Relaxed structures: Lu2ScAlO6

In Lu2ScAlO6, a fraction x of the Lu atoms was replaced by In. Every composition used one cell of 10 atoms with 2 of these sites, and the atoms and the lattice relaxed.

Lu2ScAlO6 (R3), relaxed in PBEsol (VASP):
{"group": "R3", "cell": {"a": 5.363, "c": 14.048}, "sites": [["Al", "3a", 0, 0, 0.3496], ["Lu", "3a", 0, 0, 0.6392], ["Lu", "3a", 0, 0, 0.8572], ["O", "9b", 0.0032, 0.6391, 0.0827], ["O", "9b", 0.0655, 0.3851, 0.922], ["Sc", "3a", 0, 0, 0.1399]]}

Lu2ScAlO6 (R3), relaxed in BLYP (SIESTA):
{"group": "R3", "cell": {"a": 5.465, "c": 14.418}, "sites": [["Al", "3a", 0, 0, 0.3503], ["Lu", "3a", 0, 0, 0.6403], ["Lu", "3a", 0, 0, 0.8581], ["O", "9b", 0.0026, 0.6416, 0.0824], ["O", "9b", 0.0632, 0.3847, 0.9214], ["Sc", "3a", 0, 0, 0.1399]]}

LuInScAlO6 (R3), relaxed in PBEsol (VASP):
{"group": "R3", "cell": {"a": 5.34, "c": 13.928}, "sites": [["Al", "3a", 0, 0, 0.6493], ["In", "3a", 0, 0, 0.1432], ["Lu", "3a", 0, 0, 0.3613], ["O", "9b", 0.0176, 0.2834, 0.7448], ["O", "9b", 0.0324, 0.6956, 0.2504], ["Sc", "3a", 0, 0, 0.8604]]}

LuInScAlO6 (R3), relaxed in BLYP (SIESTA):
{"group": "R3", "cell": {"a": 5.455, "c": 14.351}, "sites": [["Al", "3a", 0, 0, 0.6484], ["In", "3a", 0, 0, 0.1408], ["Lu", "3a", 0, 0, 0.3585], ["O", "9b", 0.0108, 0.2803, 0.7458], ["O", "9b", 0.0278, 0.6902, 0.2517], ["Sc", "3a", 0, 0, 0.8599]]}

In2ScAlO6 (R3), relaxed in PBEsol (VASP):
{"group": "R3", "cell": {"a": 5.295, "c": 14.006}, "sites": [["Al", "3a", 0, 0, 0.3501], ["In", "3a", 0, 0, 0.6425], ["In", "3a", 0, 0, 0.8573], ["O", "9b", 0.003, 0.6394, 0.0822], ["O", "9b", 0.06, 0.3854, 0.9216], ["Sc", "3a", 0, 0, 0.1387]]}

In2ScAlO6 (R3), relaxed in BLYP (SIESTA):
{"group": "R3", "cell": {"a": 5.424, "c": 14.381}, "sites": [["Al", "3a", 0, 0, 0.3511], ["In", "3a", 0, 0, 0.6427], ["In", "3a", 0, 0, 0.8589], ["O", "9b", 0.0046, 0.6443, 0.0817], ["O", "9b", 0.0606, 0.3876, 0.9211], ["Sc", "3a", 0, 0, 0.1386]]}
